Relaxed structures: Pt2Al3

A uniaxial stress strained Pt2Al3 along [0001]. Positive strain is tensile. The atoms and the rest of the lattice relaxed, so that the only stress is the imposed one.

Pt2Al3 (P-3m1), -0.5% uniaxial strain along [0001], relaxed in PBEsol (our DFT code):
{"group": "P-3m1", "cell": {"a": 4.209, "c": 5.161}, "sites": [["Al", "1a", 0, 0, 0], ["Al", "2d", "1/3", "2/3", 0.6468], ["Pt", "2d", "1/3", "2/3", 0.1641]]}

Pt2Al3 (P-3m1), -0.5% uniaxial strain along [0001], relaxed in r2SCAN (our DFT code):
{"group": "P-3m1", "cell": {"a": 4.214, "c": 5.17}, "sites": [["Al", "1a", 0, 0, 0], ["Al", "2d", "1/3", "2/3", 0.6475], ["Pt", "2d", "1/3", "2/3", 0.1659]]}

Pt2Al3 (P-3m1), -0.5% uniaxial strain along [0001], relaxed in PBE (SIESTA):
{"group": "P-3m1", "cell": {"a": 4.257, "c": 5.221}, "sites": [["Al", "1a", 0, 0, 0], ["Al", "2d", "1/3", "2/3", 0.6477], ["Pt", "2d", "1/3", "2/3", 0.1652]]}

Pt2Al3 (P-3m1), +0.5% uniaxial strain along [0001], relaxed in PBEsol (our DFT code):
{"group": "P-3m1", "cell": {"a": 4.197, "c": 5.213}, "sites": [["Al", "1a", 0, 0, 0], ["Al", "2d", "1/3", "2/3", 0.6465], ["Pt", "2d", "1/3", "2/3", 0.1652]]}

Pt2Al3 (P-3m1), +0.5% uniaxial strain along [0001], relaxed in r2SCAN (our DFT code):
{"group": "P-3m1", "cell": {"a": 4.203, "c": 5.222}, "sites": [["Al", "1a", 0, 0, 0], ["Al", "2d", "1/3", "2/3", 0.6471], ["Pt", "2d", "1/3", "2/3", 0.167]]}

Pt2Al3 (P-3m1), +0.5% uniaxial strain along [0001], relaxed in PBE (SIESTA):
{"group": "P-3m1", "cell": {"a": 4.246, "c": 5.273}, "sites": [["Al", "1a", 0, 0, 0], ["Al", "2d", "1/3", "2/3", 0.6473], ["Pt", "2d", "1/3", "2/3", 0.1663]]}

Pt2Al3 (P-3m1), +1% uniaxial strain along [0001], relaxed in PBEsol (our DFT code):
{"group": "P-3m1", "cell": {"a": 4.192, "c": 5.239}, "sites": [["Al", "1a", 0, 0, 0], ["Al", "2d", "1/3", "2/3", 0.6463], ["Pt", "2d", "1/3", "2/3", 0.1657]]}

Pt2Al3 (P-3m1), +1% uniaxial strain along [0001], relaxed in r2SCAN (our DFT code):
{"group": "P-3m1", "cell": {"a": 4.198, "c": 5.248}, "sites": [["Al", "1a", 0, 0, 0], ["Al", "2d", "1/3", "2/3", 0.6469], ["Pt", "2d", "1/3", "2/3", 0.1675]]}

Pt2Al3 (P-3m1), +1% uniaxial strain along [0001], relaxed in PBE (SIESTA):
{"group": "P-3m1", "cell": {"a": 4.24, "c": 5.3}, "sites": [["Al", "1a", 0, 0, 0], ["Al", "2d", "1/3", "2/3", 0.6471], ["Pt", "2d", "1/3", "2/3", 0.1668]]}

Pt2Al3 (P-3m1), +1% uniaxial strain along [0001], other dimensions held, relaxed in PBEsol (our DFT code):
{"group": "P-3m1", "cell": {"a": 4.203, "c": 5.239}, "sites": [["Al", "1a", 0, 0, 0], ["Al", "2d", "1/3", "2/3", 0.6465], ["Pt", "2d", "1/3", "2/3", 0.1656]]}

Pt2Al3 (P-3m1), +1% uniaxial strain along [0001], other dimensions held, relaxed in r2SCAN (our DFT code):
{"group": "P-3m1", "cell": {"a": 4.209, "c": 5.248}, "sites": [["Al", "1a", 0, 0, 0], ["Al", "2d", "1/3", "2/3", 0.6471], ["Pt", "2d", "1/3", "2/3", 0.1674]]}

Pt2Al3 (P-3m1), +1% uniaxial strain along [0001], other dimensions held, relaxed in PBE (SIESTA):
{"group": "P-3m1", "cell": {"a": 4.251, "c": 5.3}, "sites": [["Al", "1a", 0, 0, 0], ["Al", "2d", "1/3", "2/3", 0.6474], ["Pt", "2d", "1/3", "2/3", 0.1666]]}
